Li2Fe3TaO8 (C2/m)

The starting structure is that of Li2Cr3NbO8 (Cm), with Cr replaced by Fe, and Nb replaced by Ta.

Method
VASP relaxed the atoms and the lattice in PBE+U, with PBE PAW potentials (Li_sv, O, Fe_pv, Ta_pv), a 520 eV cutoff, Gaussian smearing of 0.05 eV, U = 5.3 eV on Fe d and 5×5×5 k-points along the computed cell's own vectors. r2SCAN was run once at that geometry, with no U, from the same starting spins. The spins are collinear and spin–orbit coupling is left out, so no moment has an orbital part. An atom's moment is the part within a sphere round it, so the atoms' moments needn't add up to the cell's. In a test, such moments on V to Ni lay typically 0.2 to 0.4 μB from measured ordered moments. In a test, a search of spin orders like the one below ended with antiparallel spins for three in four known antiferromagnets, and with parallel ones for seven in eight ferromagnets.

Computing times, on virtual CPUs of a shared server
Method | k-points | Work | Runs | Total CPU time
PBE+U (VASP) | 5×5×5 | 1 cell of 14 atoms, relaxed | 7 | 2.1 h
r2SCAN (VASP) | 5×5×5 | 1 cell of 14 atoms, fixed geometry | 1 | 27 min
A total includes any relaxation, mostly from another method's geometry, and further runs for band edges, spin states, other properties or references, whose cells and meshes can differ.

The relaxed crystal lies within 0.1 Å of the higher symmetry R-3m. In a test of crystals so near a higher symmetry, about one in twenty had stopped over 1 meV per atom short of its minimum. The PBE+U formation energy is against the pure elements, each relaxed by the same method but with no U on Fe. It includes the fitted corrections of Wang et al. (2021) that the Materials Project uses: −0.687 eV for each O and −2.256 eV for each Fe. In a test on known compounds, such values lay typically 0.05 eV per atom from measured enthalpies, and over 0.18 in one case of ten. It doesn't show whether the crystal is stable against other compounds.

Structure
The crystal is monoclinic (C2/m). Its 14-atom cell in POSCAR format:
Li2Fe3TaO8
1.0
5.2294 -3.0096 -0.002
5.2294 3.0096 -0.002
-3.4833 0 5.0053
Li O Fe Ta
2 8 3 1
Direct
0.1303 0.1303 0.3902
0.8698 0.8698 0.6098
0.2675 0.2675 0.8002
0.7325 0.7325 0.1998
0.2658 0.2658 0.2501
0.2658 0.7189 0.2509
0.7189 0.2658 0.2509
0.2811 0.7342 0.7491
0.7342 0.2811 0.7491
0.7342 0.7342 0.7499
0 0.5 0
0.5 0 0
0.5 0.5 0
0.5 0.5 0.5

Spin moments in μB, in the same order of atoms:
PBE+U: 0.00 0.00 0.10 0.10 0.17 0.00 0.00 0.00 0.00 0.17 4.28 4.28 −4.27 0.01
r2SCAN: 0.00 0.00 0.12 0.12 0.21 0.01 0.01 0.01 0.01 0.21 4.11 4.11 −4.08 0.00

Results
Property | Method and value
Net spin moment of the 14-atom cell | PBE+U gives 5.00 μB, r2SCAN gives 5.00 μB
Formation energy | PBE+U gives −2.259 eV/atom
Volume | PBE+U gives 11.25 Å³ per atom

In PBE+U the state given has antiparallel spins that don't cancel, and a gap at the computed k-points. Its spins started with sizes of 5 μB on Fe. The crystal was first relaxed from a start with parallel spins, and two other patterns of signs were then tried at that geometry. The lower lay 13 meV per atom of Fe below the first state, so it was relaxed in its turn and is the one given. The first had parallel spins, with a net moment of 15.00 μB for this cell. An order that wasn't tried may lie lower. The relaxation kept the symmetry of the atoms and their starting spins. Any distortions of under 0.02 Å were then averaged out. The crystal started in the space group Cm and ended in C2/m. That change may belong to this one state at 0 K, and need not be seen in a sample.